Crystal record: Au10CdSn (C2)

The starting structure is that of Au5Sn (R32), with 1/2 of the Sn replaced by Cd in one ordered arrangement.

Method
Structure relaxed by PBEsol in the program GPAW. Relaxed separately: the machine-learned potential SevenNet-l3i5.

Computing times, on virtual CPUs of a shared server
Method | k-points | One run
PBEsol (GPAW) | 7×7×4 | 5.3 min on 8 CPUs
r2SCAN (VASP) | 7×7×4 | not given
SevenNet-l3i5 | n/a | under 1 s on 1 CPU
One run is the wall time to compute the 12-atom cell from scratch, at fixed geometry with those k-points, plus any analysis of its bands, orbitals and charges, which differs between methods.

The density of states is a broadened average over interpolated bands, and can be 20% or more from the value at the Fermi level itself.

Structure
The crystal is monoclinic, C2 (No. 5), with a = 10.005 Å, b = 5.145 Å, c = 8.633 Å, β = 106.1°. Its sites are Cd 2b (0, 0.506, 1/2); Sn 2a (0, 0.006, 0); Au 4c (0.0031, 0.003, 0.336), 4c (0.2485, 0.328, 0.085), 4c (0.2476, 0.326, 0.747), 4c (0.2492, 0.332, 0.416), 4c (0.4974, 0.005, 0.168).

Properties
Property | Method and value
Formation energy (eV/atom) | PBEsol gives −0.082, SevenNet-l3i5 gives −0.067
Volume per atom (Å³) | PBEsol gives 17.79, SevenNet-l3i5 gives 18.81
Bulk modulus (GPa) | SevenNet-l3i5 gives 112
Density of states within 0.4 eV of E_F (states/eV per atom) | PBEsol gives 0.29

It has no band gap in PBEsol.

Stability
At 0 K, SevenNet-l3i5 finds no imaginary vibration in a supercell of 48 atoms.